Crystal record: Sr2CaIrS6 (P21/c)

This crystal was modelled from Sr2CaIrO6 (P21/c) by replacing O by S.

We optimised the atoms and lattice with plane-wave r2SCAN in our DFT code, keeping the symmetry. For comparison we relaxed it with PBEsol (our DFT code) and the machine-learned potential MACE-MPA-0.

Computing times, on virtual CPUs of a shared AMD EPYC server
Method | k-points | One run
r2SCAN (our DFT code) | 6×5×3 | 74 s on 2 CPUs
r2SCAN (VASP) | 6×5×3 | not given
PBEsol (our DFT code) | 6×5×3 | 94 s on 1 CPU
r2SCAN (our DFT code, second run) | 6×5×3 | 97 s on 1 CPU
HSE06 (VASP) | 3×3×2 | not given
MACE-MPA-0 | n/a | under 1 s on 1 CPU
One run is the wall time to compute the 20-atom cell from scratch, at fixed geometry with those k-points, plus any analysis of its bands, orbitals and charges, which differs between methods.

An atom moved by 0.9 Å as the cell relaxed, so its bonds may not be those that it was built with. The cell's proportions changed by 33% as it relaxed. The formation energy's elemental references include the S8 molecule. The density of states is a broadened average over interpolated bands, and can be 20% or more from the value at the Fermi level itself.

The crystal is monoclinic (P21/c). Its primitive cell in POSCAR format:
Sr2CaIrS6
1.0
5.7 0 0.2178
0 7.6691 0
-5.3285 0 10.162
S Ca Sr Ir
12 2 4 2
Direct
0.225 0.5192 0.7678
0.775 0.4808 0.2322
0.775 0.0192 0.7322
0.225 0.9808 0.2678
0.1327 0.1044 0.5182
0.8673 0.8956 0.4818
0.8673 0.6044 0.9818
0.1327 0.3956 0.0182
0.4503 0.6957 0.5318
0.5497 0.3043 0.4682
0.5497 0.1957 0.9682
0.4503 0.8043 0.0318
0 0.5 0.5
0 0 0
0.3006 0.6044 0.2578
0.6994 0.3956 0.7422
0.6994 0.1044 0.2422
0.3006 0.8956 0.7578
0.5 0.5 0
0.5 0 0.5

Formation energy (eV/atom): r2SCAN gives −1.435, PBEsol gives −1.287, MACE-MPA-0 gives −1.207
Volume per atom (Å³): r2SCAN gives 22.66, PBEsol gives 21.78, MACE-MPA-0 gives 23.18
Bulk modulus (GPa): PBEsol gives 56, MACE-MPA-0 gives 46
Density of states within 0.4 eV of E_F (states/eV per atom): r2SCAN gives 0.63, PBEsol gives 0.62

It has no band gap in r2SCAN, and the states at the Fermi level are mainly S p and Ir d.

At 0 K, PBEsol finds it unstable, with imaginary vibration at the zone centre (down to 44i cm⁻¹).